Relaxed structures: Fe3IrSi4

One point defect at a time was put into Fe3IrSi4: Si vacancy (next to 5 Fe, 2 Ir and 6 Si); Fe-on-Ir antisite. The perfect cell has 32 atoms. Its lattice was held, and the atoms relaxed.

A neutral Si vacancy (next to 5 Fe, 2 Ir and 6 Si) in Fe3IrSi4 (R3), 32-atom cell, spin-polarized, relaxed in PBEsol:
31
Lattice="0 7.3418 2.6085 6.3582 -3.6709 2.6085 6.3582 3.6709 -2.6085" pbc="T T T"
Ir 3.194 1.843 -1.215
Ir 9.566 1.834 -1.205
Ir 6.331 7.318 -1.21
Si 6.366 3.616 -0.937
Fe 5.613 1.423 -0.028
Fe 8.634 4.164 0.025
Fe 4.749 5.408 0.007
Si 3.792 0.385 0.828
Si 10.036 0.469 0.838
Si 1.611 2.017 0.83
Si 10.451 3.047 0.807
Si 4.161 3.104 0.817
Si 6.959 5.901 0.844
Si 4.8 7.535 0.807
Si 7.329 8.628 0.896
Ir 6.414 3.664 1.434
Si 6.437 0.117 1.61
Si 3.15 5.512 1.638
Si 9.546 5.533 1.629
Fe 8.82 3.257 2.535
Fe 5.639 -2.301 2.634
Fe 4.763 1.751 2.591
Fe 2.445 3.254 2.598
Fe 5.499 6.026 2.623
Fe 11.874 5.994 2.578
Fe 1.578 7.247 2.605
Fe 7.948 7.233 2.584
Fe 8.658 0.469 2.66
Si 6.992 2.189 3.362
Si 4.818 3.863 3.436
Si 7.308 4.936 3.446

A neutral Fe-on-Ir antisite in Fe3IrSi4 (R3), 32-atom cell, spin-polarized, relaxed in PBEsol:
{"group": "R3", "cell": {"a": 12.716, "c": 7.825}, "sites": [["Fe", "3a", 0, 0, 0.4836], ["Fe", "9b", 0.006, 0.378, 0.0001], ["Fe", "9b", 0.0073, 0.8806, 0.9992], ["Fe", "9b", 0.0391, 0.8271, 0.3351], ["Fe", "9b", 0.1758, 0.7123, 0.3317], ["Ir", "9b", 0.1662, 0.8323, 0.8209], ["Si", "3a", 0, 0, 0.7792], ["Si", "9b", 0.0009, 0.5, 0.7918], ["Si", "9b", 0.0481, 0.1922, 0.5608], ["Si", "9b", 0.0544, 0.7032, 0.5601], ["Si", "9b", 0.1292, 0.0196, 0.2345], ["Si", "9b", 0.148, 0.4463, 0.5622]]}
